Relaxed structures: MoB2

In MoB2, every B atom was replaced by C, P or Ga. Each began in the structure of MoB2, and the atoms and the lattice relaxed within its symmetry.

MoB2 (P63/mmc), relaxed in PW91 (GPAW):
{"group": "P6_3/mmc", "cell": {"a": 3.016, "c": 13.995}, "sites": [["B", "2b", 0, 0, 0.25], ["B", "2d", "1/3", "2/3", 0.75], ["B", "4f", "1/3", "2/3", 0.5224], ["Mo", "4f", "1/3", "2/3", 0.136]]}

MoC2 (P63/mmc), relaxed in r2SCAN (VASP):
{"group": "P6_3/mmc", "cell": {"a": 2.72, "c": 16.799}, "sites": [["C", "2b", 0, 0, 0.25], ["C", "2d", "1/3", "2/3", 0.75], ["C", "4f", "1/3", "2/3", 0.5225], ["Mo", "4f", "1/3", "2/3", 0.108]]}

MoC2 (P63/mmc), relaxed in PBEsol (VASP):
{"group": "P6_3/mmc", "cell": {"a": 2.712, "c": 16.481}, "sites": [["C", "2b", 0, 0, 0.25], ["C", "2d", "1/3", "2/3", 0.75], ["C", "4f", "1/3", "2/3", 0.5228], ["Mo", "4f", "1/3", "2/3", 0.1093]]}

MoP2 (P63/mmc), unstable to distortion according to a learned potential, relaxed in r2SCAN (VASP):
{"group": "P6_3/mmc", "cell": {"a": 3.954, "c": 13.371}, "sites": [["Mo", "4f", "1/3", "2/3", 0.136], ["P", "2b", 0, 0, 0.25], ["P", "2d", "1/3", "2/3", 0.75], ["P", "4f", "1/3", "2/3", 0.5513]]}

MoP2 (P63/mmc), unstable to distortion according to a learned potential, relaxed in PBEsol (VASP):
{"group": "P6_3/mmc", "cell": {"a": 3.933, "c": 13.239}, "sites": [["Mo", "4f", "1/3", "2/3", 0.139], ["P", "2b", 0, 0, 0.25], ["P", "2d", "1/3", "2/3", 0.75], ["P", "4f", "1/3", "2/3", 0.5505]]}

MoGa2 (P63/mmc), unstable to distortion according to a learned potential, relaxed in PBEsol (VASP):
{"group": "P6_3/mmc", "cell": {"a": 3.889, "c": 14.986}, "sites": [["Ga", "2b", 0, 0, 0.25], ["Ga", "2d", "1/3", "2/3", 0.75], ["Ga", "4f", "1/3", "2/3", 0.5399], ["Mo", "4f", "1/3", "2/3", 0.144]]}

MoGa2 (P63/mmc), unstable to distortion according to a learned potential, relaxed in PW91 (GPAW):
{"group": "P6_3/mmc", "cell": {"a": 3.959, "c": 15.122}, "sites": [["Ga", "2b", 0, 0, 0.25], ["Ga", "2d", "1/3", "2/3", 0.75], ["Ga", "4f", "1/3", "2/3", 0.5405], ["Mo", "4f", "1/3", "2/3", 0.144]]}

MoC2 (P63/mmc), held on the lattice of MoB2, relaxed in r2SCAN (VASP):
{"group": "P6_3/mmc", "cell": {"a": 3.015, "c": 13.941}, "sites": [["C", "2b", 0, 0, 0.25], ["C", "2d", "1/3", "2/3", 0.75], ["C", "4f", "1/3", "2/3", 0.5336], ["Mo", "4f", "1/3", "2/3", 0.1179]]}

MoC2 (P63/mmc), held on the lattice of MoB2, relaxed in PBEsol (VASP):
{"group": "P6_3/mmc", "cell": {"a": 3.001, "c": 13.882}, "sites": [["C", "2b", 0, 0, 0.25], ["C", "2d", "1/3", "2/3", 0.75], ["C", "4f", "1/3", "2/3", 0.5325], ["Mo", "4f", "1/3", "2/3", 0.1191]]}
